Relaxed structures: Na2AcSbTe4

In Na2AcSbTe4, one Te atom in 16 (next to 1 Ac, 3 Na and 2 Sb) was replaced by Se or Br. All runs used one cell of 32 atoms, in which the atoms and the lattice relaxed.

Na2AcSbTe4 (P2/m), relaxed in r2SCAN:
{"group": "P2/m", "cell": {"a": 7.986, "b": 4.6, "c": 7.996, "beta": 109.41}, "sites": [["Ac", "1e", 0.5, 0.5, 0], ["Na", "1a", 0, 0, 0], ["Na", "1f", 0, 0.5, 0.5], ["Sb", "1g", 0.5, 0, 0.5], ["Te", "2m", 0.2538, 0, 0.7338], ["Te", "2n", 0.2637, 0.5, 0.2718]]}

Na2AcSbTe4 (P2/m), relaxed in PBEsol:
{"group": "P2/m", "cell": {"a": 7.871, "b": 4.544, "c": 7.918, "beta": 109.42}, "sites": [["Ac", "1e", 0.5, 0.5, 0], ["Na", "1a", 0, 0, 0], ["Na", "1f", 0, 0.5, 0.5], ["Sb", "1g", 0.5, 0, 0.5], ["Te", "2m", 0.2537, 0, 0.7331], ["Te", "2n", 0.2639, 0.5, 0.2723]]}

Se substituting for Te (next to 1 Ac, 3 Na and 2 Sb) in Na2AcSbTe4 (P2/m), 1 in 16, relaxed in r2SCAN:
32
Lattice="5.3252 0 7.5183 -2.6355 9.1736 7.5028 -2.6355 -9.1736 7.5028" pbc="T T T"
Ac -1.213 2.293 3.669
Sb 2.64 0.007 3.752
Te 0.131 -0.009 5.603
Na 1.334 -2.293 7.503
Na 1.34 2.293 7.497
Na -2.499 -9.04 7.611
Na -2.499 -4.72 7.611
Te 2.526 -4.597 9.388
Te 2.549 -0.003 9.395
Te 2.549 4.589 9.395
Te -1.178 -2.287 9.464
Te -1.156 2.293 9.474
Te -1.178 6.874 9.464
Se -1.214 -6.88 9.585
Sb 0.004 -4.594 11.254
Ac 3.997 -2.312 11.256
Sb 0.054 0.022 11.257
Sb 0.054 4.565 11.257
Te 1.213 -6.88 13.042
Te 1.191 -2.36 13.013
Te 1.25 2.293 13.01
Te 1.191 6.946 13.013
Te -2.505 -4.578 13.106
Te -2.489 0.011 13.109
Te -2.489 4.575 13.109
Na -1.302 -2.293 15.006
Na 2.68 -0.004 15.014
Na 2.68 4.59 15.014
Na -1.453 2.293 15.117
Te -0.11 0.011 16.891
Ac 1.362 -2.275 18.759
Ac 1.364 2.293 18.76

Se substituting for Te (next to 1 Ac, 3 Na and 2 Sb) in Na2AcSbTe4 (P2/m), 1 in 16, relaxed in PBEsol:
32
Lattice="5.2764 0 7.4183 -2.6046 9.0585 7.3982 -2.6046 -9.0585 7.3982" pbc="T T T"
Ac -1.21 2.265 3.625
Te 0.14 -0.007 5.527
Na 1.328 -2.264 7.402
Na 1.329 2.265 7.397
Na -2.497 -8.959 7.483
Na -2.497 -4.628 7.483
Te 2.503 -4.54 9.261
Te -1.154 -2.261 9.34
Te 2.529 -0.002 9.263
Te -1.137 2.265 9.345
Te 2.529 4.531 9.263
Te -1.154 6.791 9.34
Se -1.17 -6.794 9.487
Sb 0.006 -9.03 11.091
Sb 0.006 -4.558 11.091
Ac 3.961 -2.279 11.106
Sb 0.058 0.013 11.107
Sb 0.058 4.517 11.107
Te 1.189 -2.325 12.841
Te 1.241 2.265 12.835
Te 1.189 6.854 12.841
Te 1.213 -6.794 12.869
Te -2.465 -4.522 12.925
Te -2.446 0.008 12.925
Te -2.446 4.522 12.925
Na -1.277 -2.265 14.8
Na 2.658 -0.007 14.807
Na 2.658 4.537 14.807
Na -1.413 2.265 14.896
Te -0.101 0.011 16.66
Ac 1.356 -2.25 18.504
Ac 1.367 2.265 18.501

Br substituting for Te (next to 1 Ac, 3 Na and 2 Sb) in Na2AcSbTe4 (P2/m), 1 in 16, relaxed in r2SCAN:
32
Lattice="5.2921 0 7.4641 -2.6474 9.4309 7.4687 -2.6474 -9.4309 7.4687" pbc="T T T"
Ac -1.29 -2.371 3.714
Ac -1.283 2.358 3.707
Te 0.108 -0.01 5.566
Na 1.327 2.358 7.45
Na -2.628 -9.401 7.487
Na -2.628 -4.745 7.487
Na 1.283 -2.348 7.48
Na -2.579 0.098 7.489
Na -2.579 4.617 7.489
Br -1.578 -7.073 9.083
Te 2.509 -4.715 9.364
Te -1.179 -2.188 9.428
Te 2.535 -0.002 9.361
Te 2.535 4.717 9.361
Te -1.179 6.904 9.428
Te -1.133 2.358 9.494
Sb -0.023 0.05 11.146
Sb -0.023 4.666 11.146
Ac -3.937 -2.344 11.183
Sb 0.163 -4.523 11.39
Sb 0.163 9.239 11.39
Te 1.09 -7.073 12.861
Te -2.54 -4.705 13.035
Te 1.18 -2.397 12.99
Te -2.542 0.013 13.048
Te 1.26 2.358 12.993
Te -2.542 4.702 13.048
Te 1.18 7.113 12.99
Na -1.365 -2.367 14.949
Na -1.381 2.358 14.96
Te -0.139 0 16.833
Ac 1.299 2.358 18.681

Br substituting for Te (next to 1 Ac, 3 Na and 2 Sb) in Na2AcSbTe4 (P2/m), 1 in 16, relaxed in PBEsol:
32
Lattice="5.2495 0 7.358 -2.619 9.2562 7.3576 -2.619 -9.2562 7.3576" pbc="T T T"
Ac -1.276 2.314 3.64
Ac -1.295 -2.327 3.656
Te 0.119 -0.008 5.478
Na 1.322 2.314 7.336
Na -2.6 -9.226 7.374
Na -2.6 -4.659 7.374
Na 1.281 -2.306 7.363
Na -2.545 0.056 7.399
Na -2.545 4.572 7.399
Br -1.495 -6.942 9.038
Te 2.499 -4.63 9.196
Te 2.503 -0.002 9.218
Te 2.503 4.63 9.218
Te -1.148 -2.261 9.312
Te -1.121 2.314 9.34
Te -1.148 6.889 9.312
Ac -3.914 -2.301 11.014
Sb 0.009 0.055 11.032
Sb 0.009 4.573 11.032
Sb 0.111 -4.455 11.149
Sb 0.111 9.083 11.149
Te 1.128 -6.942 12.713
Te -2.5 -4.62 12.835
Te 1.169 -2.326 12.796
Te 1.225 2.314 12.79
Te 1.169 6.954 12.796
Te -2.496 0.009 12.853
Te -2.496 4.619 12.853
Na -1.338 -2.323 14.72
Na -1.388 2.314 14.759
Te -0.12 0.002 16.554
Ac 1.302 2.314 18.399
